Relaxed structures: InSnPBr

One point defect at a time was put into InSnPBr: P vacancy; Sn-on-P antisite; Sn vacancy. The perfect cell has 28 atoms. Its lattice was held, and the atoms relaxed.

InSnPBr (R3m), relaxed in PBEsol:
{"group": "R3m", "cell": {"a": 3.96, "c": 22.682}, "sites": [["Br", "3a", 0, 0, 0.2409], ["In", "3a", 0, 0, 0.4886], ["P", "3a", 0, 0, 0.7509], ["Sn", "3a", 0, 0, 0.0195]]}

A neutral P vacancy in InSnPBr (R3m), 28-atom cell, relaxed in PBEsol:
{"group": "R3", "cell": {"a": 10.478, "c": 22.682}, "sites": [["Br", "3a", 0, 0, 0.0993], ["Br", "9b", 0.0258, 0.7696, 0.7837], ["Br", "9b", 0.1209, 0.4221, 0.0896], ["In", "3a", 0, 0, 0.3442], ["In", "9b", 0.048, 0.8116, 0.0114], ["In", "9b", 0.1659, 0.4549, 0.3421], ["P", "9b", 0.039, 0.8007, 0.2723], ["P", "9b", 0.1441, 0.4267, 0.6053], ["Sn", "3a", 0, 0, 0.8747], ["Sn", "9b", 0.0456, 0.8129, 0.5429], ["Sn", "9b", 0.138, 0.4309, 0.8774]]}

A neutral Sn-on-P antisite in InSnPBr (R3m), 28-atom cell, relaxed in PBEsol:
{"group": "R3", "cell": {"a": 10.478, "c": 22.682}, "sites": [["Br", "3a", 0, 0, 0.1001], ["Br", "9b", 0.0565, 0.8141, 0.7637], ["Br", "9b", 0.1411, 0.4317, 0.0978], ["In", "3a", 0, 0, 0.348], ["In", "9b", 0.0428, 0.8094, 0.0134], ["In", "9b", 0.1381, 0.4221, 0.3454], ["P", "9b", 0.0378, 0.8063, 0.2773], ["P", "9b", 0.1427, 0.4334, 0.6085], ["Sn", "3a", 0, 0, 0.5994], ["Sn", "3a", 0, 0, 0.8764], ["Sn", "9b", 0.0529, 0.7841, 0.5407], ["Sn", "9b", 0.1394, 0.4331, 0.8785]]}

A neutral Sn vacancy in InSnPBr (R3m), 28-atom cell, relaxed in PBEsol:
{"group": "R3", "cell": {"a": 10.478, "c": 22.682}, "sites": [["Br", "3a", 0, 0, 0.2393], ["Br", "9b", 0.0434, 0.8174, 0.902], ["Br", "9b", 0.1321, 0.4284, 0.2394], ["In", "3a", 0, 0, 0.491], ["In", "9b", 0.0497, 0.8182, 0.151], ["In", "9b", 0.1473, 0.4275, 0.4876], ["P", "3a", 0, 0, 0.7524], ["P", "9b", 0.0442, 0.8084, 0.4211], ["P", "9b", 0.1291, 0.4075, 0.7561], ["Sn", "9b", 0.0447, 0.8054, 0.6875], ["Sn", "9b", 0.1401, 0.4272, 0.0212]]}
